Relaxed structures: ZrAgAl

Films of ZrAgAl were cut with (100) or (110) faces. Each has the bulk's composition, and bare surfaces. The in-plane lattice was held at the bulk's, and all atoms relaxed.

ZrAgAl (I4mm), relaxed in PBEsol:
{"group": "I4mm", "cell": {"a": 3.041, "c": 11.527}, "sites": [["Ag", "2a", 0, 0, 0.6895], ["Al", "2a", 0, 0, 0.333], ["Zr", "2a", 0, 0, 0.0011]]}

ZrAgAl (I4mm), relaxed in r2SCAN+SOC:
{"group": "I4mm", "cell": {"a": 3.061, "c": 11.645}, "sites": [["Ag", "2a", 0, 0, 0.6901], ["Al", "2a", 0, 0, 0.3331], ["Zr", "2a", 0, 0, 0.0002]]}

The (100) surface of ZrAgAl (I4mm), 10.6 Å film, relaxed in r2SCAN:
21
Lattice="11.6536 0 0 0 3.0605 0 0 0 22.1135" pbc="T T F"
Al 9.718 1.53 6.543
Ag 2.278 1.53 6.57
Zr 5.808 1.53 6.589
Zr 0.013 0 7.908
Ag 8.007 0 7.888
Al 3.871 0 8.05
Zr 5.856 1.53 9.548
Al 9.71 1.53 9.451
Ag 2.166 1.53 9.578
Al 3.872 0 11.057
Ag 8.103 0 11.057
Zr 11.624 0 11.057
Ag 2.166 1.53 12.535
Zr 5.856 1.53 12.566
Al 9.71 1.53 12.663
Al 3.871 0 14.063
Zr 0.013 0 14.205
Ag 8.007 0 14.226
Ag 2.278 1.53 15.544
Zr 5.808 1.53 15.524
Al 9.718 1.53 15.57

The (100) surface of ZrAgAl (I4mm), 10.6 Å film, relaxed in PBEsol:
21
Lattice="11.5268 0 0 0 3.0407 0 0 0 22.1135" pbc="T T F"
Ag 2.246 1.52 6.593
Zr 5.751 1.52 6.631
Al 9.622 1.52 6.555
Zr 0.028 0 7.94
Ag 7.918 0 7.919
Al 3.813 0 8.069
Al 9.603 1.52 9.463
Ag 2.134 1.52 9.592
Zr 5.799 1.52 9.559
Al 3.826 0 11.057
Ag 8.011 0 11.057
Zr 11.501 0 11.057
Ag 2.134 1.52 12.522
Zr 5.799 1.52 12.554
Al 9.603 1.52 12.65
Al 3.813 0 14.045
Zr 0.028 0 14.174
Ag 7.918 0 14.195
Ag 2.246 1.52 15.521
Zr 5.751 1.52 15.483
Al 9.622 1.52 15.558

The (100) surface of ZrAgAl (I4mm), 10.6 Å film, relaxed in r2SCAN+SOC:
21
Lattice="11.644 0 0 0 3.0608 0 0 0 22.1135" pbc="T T F"
Al 9.709 1.53 6.544
Ag 2.278 1.53 6.569
Zr 5.804 1.53 6.587
Zr 0.016 0 7.908
Ag 7.999 0 7.89
Al 3.866 0 8.049
Zr 5.851 1.53 9.549
Al 9.702 1.53 9.45
Ag 2.164 1.53 9.579
Al 3.867 0 11.057
Ag 8.098 0 11.057
Zr 11.615 0 11.057
Ag 2.164 1.53 12.535
Zr 5.851 1.53 12.565
Al 9.702 1.53 12.663
Al 3.866 0 14.064
Zr 0.016 0 14.206
Ag 7.999 0 14.223
Ag 2.278 1.53 15.545
Zr 5.804 1.53 15.526
Al 9.709 1.53 15.57

The (110) surface of ZrAgAl (I4mm), 10.7 Å film, relaxed in r2SCAN:
15
Lattice="4.3283 0 0 -2.1641 5.8268 0 0 0 21.5923" pbc="T T F"
Zr 2.164 0.056 6.465
Ag 0 2.232 6.539
Al 2.164 3.824 6.466
Al 0 3.902 8.616
Zr 2.164 5.803 8.612
Ag 2.164 2.21 8.661
Zr 2.164 0.024 10.796
Ag 0 2.207 10.796
Al 2.164 3.873 10.796
Ag 2.164 2.21 12.932
Al 0 3.902 12.976
Zr 2.164 5.803 12.98
Zr 2.164 0.056 15.127
Ag 0 2.232 15.053
Al 2.164 3.824 15.126

The (110) surface of ZrAgAl (I4mm), 10.7 Å film, relaxed in PBEsol:
15
Lattice="4.3001 0 0 -2.1501 5.7634 0 0 0 21.5923" pbc="T T F"
Zr 2.15 0.078 6.511
Al 2.15 3.782 6.479
Ag 0 2.2 6.565
Al 0 3.852 8.63
Zr 2.15 5.744 8.627
Ag 2.15 2.179 8.672
Zr 2.15 0.033 10.796
Ag 0 2.173 10.796
Al 2.15 3.826 10.796
Ag 2.15 2.179 12.921
Al 0 3.852 12.962
Zr 2.15 5.744 12.965
Ag 0 2.2 15.027
Zr 2.15 0.078 15.081
Al 2.15 3.782 15.113

The (110) surface of ZrAgAl (I4mm), 10.7 Å film, relaxed in r2SCAN+SOC:
15
Lattice="4.3287 0 0 -2.1643 5.822 0 0 0 21.5923" pbc="T T F"
Zr 2.164 0.058 6.465
Ag 0 2.231 6.539
Al 2.164 3.82 6.467
Al 0 3.898 8.616
Zr 2.164 5.799 8.612
Ag 2.164 2.208 8.661
Zr 2.164 0.024 10.796
Ag 0 2.204 10.796
Al 2.164 3.869 10.796
Ag 2.164 2.208 12.931
Al 0 3.898 12.976
Zr 2.164 5.799 12.981
Zr 2.164 0.058 15.127
Ag 0 2.231 15.053
Al 2.164 3.82 15.125
